Crystal record: LiTiPtTl (F-43m)

LiTiPtTl was modelled from LiTiPtGa (F-43m) by replacing Ga by Tl.

Method
We optimised the atoms and lattice with plane-wave r2SCAN in VASP, keeping the symmetry. We then ran the hybrid HSE06 (VASP) on the result. For comparison we relaxed it with PBEsol (Quantum ESPRESSO).

Computing times, on virtual CPUs of a shared Intel Xeon server
Method | k-points | One run
r2SCAN (VASP) | 9×9×9 | not given
PBEsol (Quantum ESPRESSO) | 9×9×9 | 2 min on 1 CPU
MS2 (GPAW) | 9×9×9 | not given
MS-B86bl (VASP) | 9×9×9 | not given
PBE0 (VASP) | 5×5×5 | not given
HSE06 (VASP) | 4×4×4 | not given
RPA@r2SCAN (VASP) | n/a | not given
PBEsol+DMFT (w2dynamics) | 16×16×16 | not given
One run is the wall time to compute the 4-atom cell from scratch, at fixed geometry with those k-points, plus any analysis of its bands, orbitals and charges, which differs between methods. Semilocal runs correct the energies, forces and stresses of HSE06 (VASP) for a coarse k-mesh, and a single run's time leaves them out. The RPA's time for a cell covers about twenty starts of its program, on the primitive cell and several k-meshes, which count as one run. DMFT's k-points and times are for primitive cells, which can have fewer atoms, and one run covers its bands and all the iterations of its loop.

Spin-orbit coupling is left out of the properties listed below, though the crystal holds Pt and Tl. A static permittivity above about 25 can be sensitive to the pseudopotential for Ti. Programs then differ by 10 to 40%, and two that agree can share an error. The HSE06 k-mesh is coarse, which can put its gap about 0.05 eV off.

Structure
Cubic, F-43m (No. 216), with a = 6.388 Å
Li 4a (0, 0, 0)
Ti 4c (1/4, 1/4, 1/4)
Tl 4d (1/4, 1/4, 3/4)
Pt 4b (0, 0, 1/2)

Properties
Band gap (eV): r2SCAN gives 0.98, HSE06 gives 1.20, PBEsol gives 0.93
Formation energy (eV/atom): r2SCAN gives −0.517, PBEsol gives −0.473
Volume per atom (Å³): r2SCAN gives 16.29, PBEsol gives 15.98
Mean static permittivity: PBEsol gives 31.8
Bulk modulus (GPa): PBEsol gives 132
Harmonic-mean electron mass (m_e): r2SCAN gives 3.028, HSE06 gives 2.062, PBEsol gives 3.293

In r2SCAN the gap is indirect; the valence edge is mainly Ti d; the conduction edge is mainly Ti d and Pt d. PBE0 typically makes a semiconductor's gap 0.5 eV too wide. The hybrid PBE0 in the program VASP disagrees on the band gap, giving 1.82 eV. Dynamical mean-field theory (PBEsol+DMFT in w2dynamics; U = 3.7 eV and J = 0.57 eV on Ti d) describes the paramagnet at 600 K. Such results depend on U and J, and a gap is typically 0.6 eV off. The paramagnet is an insulator, whose states are 58% Ti d just below the gap and 81% just above. It has a gap of about 0.8 eV and no large unscreened d moment.

Stability
At 0 K, PBEsol finds no imaginary vibration at the zone centre. The RPA's numerical error is about 5 meV per atom in a crystal with a clear gap and 15 in one without, or at times three times that, so it doesn't resolve smaller differences. In RPA@r2SCAN (VASP), at the r2SCAN geometry, this crystal's formation energy from the elements is −0.486 eV/atom.